MgScSe2 (R-3m)

The starting structure is a calculated one from the Alexandria database (agm003182863).

How was it computed?
r2SCAN: meta-GGA DFT (our DFT code), gave the structure
HSE06: hybrid DFT (our DFT code), relaxed for itself

Computing times, on virtual CPUs of a shared AMD EPYC server
Method | k-points | One run
r2SCAN (our DFT code) | 11×11×11 | 56 s on 1 CPU
SCAN (VASP) | 11×11×11 | not given
HSE06 (our DFT code) | 9×9×9 | 40 s on 6 CPUs
HISS (our DFT code) | 9×9×9 | 41 s on 6 CPUs
One run is the wall time to compute the 4-atom cell from scratch, at fixed geometry with those k-points, plus any analysis of its bands, orbitals and charges, which differs between methods.

The plasma energy is the unscreened one, from the bands' slopes on the Fermi surface, which was sampled on a fine grid of its own, and not on the k-mesh. It is not the plasmon's energy, which is shifted by transitions between bands. Among metals that have been measured, Drude fits to optical data mostly come within 10% of such values for simple and noble metals. They are up to about 40% lower for transition metals and their compounds, and lower still for strongly correlated ones. The mean over directions is a root mean square. The resistivity is only the part that phonons cause in a perfect, ordered crystal, by the Boltzmann equation with harmonic phonons and no thermal expansion. In tests, half of 74 compounds measured 1.1 to 2 times r2SCAN's value, or 1.2 to 2.1 times PBEsol's, in part from their defects. A quarter measured more, carbides often several times as much, and a few about a third less than was computed. The mean over directions is the inverse of the mean conductivity, and is near a polycrystal's value. HSE06 tends to make a metal's bands too wide and its moments too large, so a GGA is often nearer to measurement.

What does the calculation predict?
Property | Method and value
Formation energy (eV/atom) | r2SCAN gives −1.571, HSE06 gives −1.500
Volume per atom (Å³) | r2SCAN gives 20.48, HSE06 gives 20.30
Resistivity from phonons at 300 K (mean over directions), in μΩ cm | r2SCAN gives 48.1
Drude plasma energy (mean over directions), in eV | r2SCAN gives 3.52

It has no band gap in r2SCAN, and the states at the Fermi level are mainly Sc d. It has none in HSE06 or HISS either.

What is known of its stability?
At 0 K, r2SCAN finds no imaginary vibration in a supercell of 256 atoms.

Where are the atoms?
{"space_group": "R-3m (No. 166, hexagonal axes)", "abc_angstrom": [3.809, 3.809, 19.557], "angles": [90, 90, 120], "sites": [["Mg", "3a", 0, 0, 0], ["Sc", "3b", 0, 0, 0.5], ["Se", "6c", 0, 0, 0.252]]}